Crystal record: Ti6CoSe2 (P-62m)

The starting structure is a calculated one from the Open Quantum Materials Database.

r2SCAN: meta-GGA DFT (our DFT code), gave the structure
HSE06: hybrid DFT (our DFT code), at the r2SCAN geometry
PBEsol: plane-wave DFT (our DFT code), relaxed for itself

Computing times, on virtual CPUs of a shared AMD EPYC server
Method | k-points | One run
r2SCAN (our DFT code) | 6×6×10 | 75 s on 1 CPU
PBEsol (our DFT code) | 6×6×10 | 39 s on 1 CPU
mBEEF (VASP) | 6×6×10 | not given
SCAN (VASP) | 6×6×10 | not given
HSE06 (our DFT code) | 6×6×10 | 68 s on 8 CPUs
PBEsol+DMFT (w2dynamics) | 10×6×6 | not given
One run is the wall time to compute the 9-atom cell from scratch, at fixed geometry with those k-points, plus any analysis of its bands, orbitals and charges, which differs between methods. DMFT's k-points and times are for primitive cells, which can have fewer atoms, and one run covers its bands and all the iterations of its loop.

The properties listed below are for a state with no moment on Co. The resistivity is only the part that phonons cause in a perfect, ordered crystal, by the Boltzmann equation with harmonic phonons and no thermal expansion. In tests, half of 74 compounds measured 1.1 to 2 times r2SCAN's value, or 1.2 to 2.1 times PBEsol's, in part from their defects. A quarter measured more, carbides often several times as much, and a few about a third less than was computed. The mean over directions is the inverse of the mean conductivity, and is near a polycrystal's value. HSE06 tends to make a metal's bands too wide and its moments too large, so a GGA is often nearer to measurement. The density of states is a broadened average over interpolated bands, and can be 20% or more from the value at the Fermi level itself.

The crystal is hexagonal, P-62m (No. 189), with a = 6.915 Å, c = 3.350 Å. Its sites are Ti 3f (0, 0.4119, 0), 3g (0, 0.7539, 1/2); Co 1a (0, 0, 0); Se 2d (1/3, 2/3, 1/2).

Property | r2SCAN | HSE06 | PBEsol
Formation energy (eV/atom) | −0.719 | n/a | −0.747
Volume per atom (Å³) | 15.41 | n/a | 15.01
Resistivity from phonons at 300 K (mean over directions), in μΩ cm | 53.6 | n/a | 51.5
Bulk modulus (GPa) | n/a | n/a | 150
Density of states at E_F (states/eV per atom) | 0.64 | 0.45 | 0.70

It has no band gap in r2SCAN, and the states at the Fermi level are mainly Ti d. It has none in HSE06 either. Dynamical mean-field theory (PBEsol+DMFT in w2dynamics; U = 7.3 eV and J = 0.88 eV on Co d; U = 3.7 eV and J = 0.57 eV on Ti d; a static U of 3 eV on Se p) describes the paramagnet at 600 K. Such results depend on U and J, and some true Mott insulators stay metals. The paramagnet is a Fermi liquid. It has a mass enhancement of 1.2 and no large unscreened d moment.

At 0 K, r2SCAN finds no imaginary vibration in a supercell of 144 atoms.